Crystal record: Hf3Ti3Al2C4 (P3m1)

This crystal was modelled from Zr3Ti3Al2C4 (P3m1; itself made from Ti3AlC2 by substitution) by replacing Zr by Hf.

How was it computed?
Structure relaxed by PBE in the program GPAW. Relaxed separately: the machine-learned potential PET-OMat-S.

Computing times, on virtual CPUs of a shared server
Method | k-points | One run
PBE (GPAW) | 11×11×2 | 1.8 min on 8 CPUs
rSCAN (VASP) | 11×11×2 | not given
PET-OMat-S | n/a | under 1 s on 1 CPU
One run is the wall time to compute the 12-atom cell from scratch, at fixed geometry with those k-points, plus any analysis of its bands, orbitals and charges, which differs between methods.

The density of states is a broadened average over interpolated bands, and can be 20% or more from the value at the Fermi level itself. The formation energy's elemental references include diamond-cubic C.

Where are the atoms?
data_Hf3Ti3Al2C4
_symmetry_space_group_name_H-M 'P3m1'
_symmetry_Int_Tables_number 156
_cell_length_a 3.2
_cell_length_b 3.2
_cell_length_c 19.172
_cell_angle_alpha 90
_cell_angle_beta 90
_cell_angle_gamma 120
loop_
_atom_site_label
_atom_site_fract_x
_atom_site_fract_y
_atom_site_fract_z
C1 0.3333 0.6667 0.4419
C2 0.6667 0.3333 0.9184
C3 0.3333 0.6667 0.0657
C4 0.6667 0.3333 0.5743
Al1 0 0 0.7462
Al2 0 0 0.2537
Ti1 0.3333 0.6667 0.8641
Ti2 0.3333 0.6667 0.6281
Ti3 0 0 0.5071
Hf1 0.6667 0.3333 0.3784
Hf2 0.6667 0.3333 0.1293
Hf3 0 0 0.9929

What does the calculation predict?
Property | PBE | PET-OMat-S
Formation energy (eV/atom) | −0.787 | −0.795
Volume per atom (Å³) | 14.17 | 14.13
Bulk modulus (GPa) | n/a | 153
Density of states within 0.4 eV of E_F (states/eV per atom) | 0.29 | n/a

It has no band gap in PBE, and the states at the Fermi level are mainly Ti d and Hf d.

What is known of its stability?
At 0 K, PET-OMat-S finds no imaginary vibration in a supercell of 48 atoms.